Crystal record: MgScAu6 (P-3m1)

MgScAu6 was derived from ScAu3 (P63/mmc) by making a 2 + 2 superlattice of Sc and Mg (0001) planes.

How was it computed?
The geometry is from r2SCAN (VASP, 450 eV cutoff) under symmetry constraints. Single-point runs followed with rev-vdW-DF2 (VASP). Values from PBE (Quantum ESPRESSO) and the machine-learned potential MACE-MPA-0 follow a separate relaxation.

Computing times, on virtual CPUs of a shared server
Method | k-points | One run
r2SCAN (VASP) | 7×7×4 | not given
PBE (Quantum ESPRESSO) | 7×7×4 | 2.8 min on 8 CPUs
rev-vdW-DF2 (VASP) | 7×7×4 | not given
MACE-MPA-0 | n/a | under 1 s on 1 CPU
One run is the wall time to compute the 16-atom cell from scratch, at fixed geometry with those k-points, plus any analysis of its bands, orbitals and charges, which differs between methods.

The density of states is a broadened average over interpolated bands, and can be 20% or more from the value at the Fermi level itself.

Where are the atoms?
Trigonal, P-3m1 (No. 164), with a = 5.856 Å, c = 9.560 Å
Mg 2d (1/3, 2/3, 0.374)
Sc 2d (2/3, 1/3, 0.124)
Au 6i (0.1672, 0.3344, 0.126), 6i (0.3358, 0.1679, 0.376)

What does the calculation predict?
Property | Method and value
Formation energy (eV/atom) | r2SCAN gives −0.509, PBE gives −0.490, MACE-MPA-0 gives −0.491
Volume per atom (Å³) | r2SCAN gives 17.75, PBE gives 18.13, MACE-MPA-0 gives 18.19
Bulk modulus (GPa) | MACE-MPA-0 gives 109
Density of states within 0.4 eV of E_F (states/eV per atom) | r2SCAN gives 0.42, PBE gives 0.46, rev-vdW-DF2 gives 0.46

It has no band gap in r2SCAN, and the states at the Fermi level are mainly Au d, Sc d and Au p.

What is known of its stability?
At 0 K, MACE-MPA-0 finds no imaginary vibration in a supercell of 64 atoms.